Orthorhombic Co2AgAu from first principles

Co2AgAu was modelled from CoAg (P-6m2; itself made from Ag by substitution) by replacing 50% of the Ag by Cu in an ordered pattern, then replacing Cu by Au.

Structure relaxed by LDA in the program VASP. Also run on that structure: r2SCAN (VASP) and AM05 (Quantum ESPRESSO). Relaxed separately: the machine-learned potential SevenNet-l3i5.

Computing times, on virtual CPUs of a shared server
Method | k-points | One run
LDA (VASP) | 15×9×9 | not given
AM05 (Quantum ESPRESSO) | 15×9×9 | 2.6 min on 6 CPUs
r2SCAN (VASP) | 15×9×9 | not given
SevenNet-l3i5 | n/a | under 1 s on 1 CPU
One run is the wall time to compute the 4-atom cell from scratch, at fixed geometry with those k-points, plus any analysis of its bands, orbitals and charges, which differs between methods.

A machine-learned potential finds that this structure, once disturbed, distorts and gains at least 15 meV per atom. The density of states is a broadened average over interpolated bands, and can be 20% or more from the value at the Fermi level itself. The Fermi velocity is from interpolated bands, which at times puts it 10 to 20% too low. Bulk Co2AgAu was computed with parallel spins. At its relaxed geometry under LDA, the lower of two antiparallel starts ends about 40 meV per magnetic atom higher, and no other order was tried.

Orthorhombic, Pmm2 (No. 25), with a = 2.688 Å, b = 4.318 Å, c = 4.650 Å
Co 1a (0, 0, 0.007), 1c (1/2, 0, 0.493)
Au 1b (0, 1/2, 0.334)
Ag 1d (1/2, 1/2, 0.833)

At 0 K, SevenNet-l3i5 finds it unstable, with imaginary vibration in a supercell of 64 atoms (down to 89i cm⁻¹). In LDA it is unstable against its elements.

Property | LDA | SevenNet-l3i5 | r2SCAN | AM05
Formation energy (eV/atom) | 0.419 | 0.343 | n/a | n/a
Spin moment per atom (μB) | 0.83 | n/a | 0.92 | 0.90
Volume per atom (Å³) | 13.49 | 14.76 | n/a | n/a
Bulk modulus (GPa) | n/a | 165 | n/a | n/a
Density of states at E_F (states/eV per atom) | 1.37 | n/a | 0.64 | 1.22
Mean Fermi velocity (10⁵ m/s) | 2.2 | n/a | 4.0 | 2.4

It has no band gap in LDA, and the states at the Fermi level are mainly Co d.